Relaxed structures: Zn3InGaO6

In Zn3InGaO6, one In atom in 4 was replaced by Mg or Ge. All runs used one cell of 44 atoms, in which the atoms and the lattice relaxed.

Mg substituting for In in Zn3InGaO6 (R3m), 1 in 4, spin-polarized, relaxed in PBE (VASP):
{"group": "R3m", "cell": {"a": 6.626, "c": 42.178}, "sites": [["Ga", "3a", 0, 0, 0.8636], ["Ga", "9b", 0.1669, 0.3338, 0.1969], ["In", "9b", 0.1667, 0.3334, 0.332], ["Mg", "3a", 0, 0, 0.9986], ["O", "3a", 0, 0, 0.0866], ["O", "3a", 0, 0, 0.1964], ["O", "3a", 0, 0, 0.3055], ["O", "3a", 0, 0, 0.692], ["O", "3a", 0, 0, 0.8153], ["O", "3a", 0, 0, 0.9106], ["O", "9b", 0.0007, 0.5003, 0.8155], ["O", "9b", 0.0012, 0.5006, 0.0867], ["O", "9b", 0.0055, 0.5027, 0.6908], ["O", "9b", 0.1667, 0.3334, 0.5291], ["O", "9b", 0.1675, 0.3349, 0.244], ["O", "9b", 0.1695, 0.339, 0.64], ["Zn", "3a", 0, 0, 0.1339], ["Zn", "3a", 0, 0, 0.2589], ["Zn", "3a", 0, 0, 0.7386], ["Zn", "9b", 0.0006, 0.5003, 0.1342], ["Zn", "9b", 0.0007, 0.5003, 0.737], ["Zn", "9b", 0.1671, 0.3342, 0.5938]]}

Ge substituting for In in Zn3InGaO6 (R3m), 1 in 4, relaxed in PBE (VASP):
{"group": "R3m", "cell": {"a": 6.646, "c": 42.023}, "sites": [["Ga", "3a", 0, 0, 0.8627], ["Ga", "9b", 0.1672, 0.3343, 0.1968], ["Ge", "3a", 0, 0, 0.9986], ["In", "9b", 0.0001, 0.5, 0.9987], ["O", "3a", 0, 0, 0.0873], ["O", "3a", 0, 0, 0.1973], ["O", "3a", 0, 0, 0.3071], ["O", "3a", 0, 0, 0.6901], ["O", "3a", 0, 0, 0.815], ["O", "3a", 0, 0, 0.9102], ["O", "9b", 0.0004, 0.5002, 0.1968], ["O", "9b", 0.0017, 0.5009, 0.0854], ["O", "9b", 0.0334, 0.5167, 0.69], ["O", "9b", 0.1671, 0.3342, 0.1489], ["O", "9b", 0.1676, 0.3351, 0.2452], ["O", "9b", 0.1831, 0.3663, 0.6406], ["Zn", "3a", 0, 0, 0.1348], ["Zn", "3a", 0, 0, 0.2588], ["Zn", "3a", 0, 0, 0.7385], ["Zn", "9b", 0.0013, 0.5007, 0.1336], ["Zn", "9b", 0.0056, 0.5028, 0.7382], ["Zn", "9b", 0.1693, 0.3385, 0.5924]]}
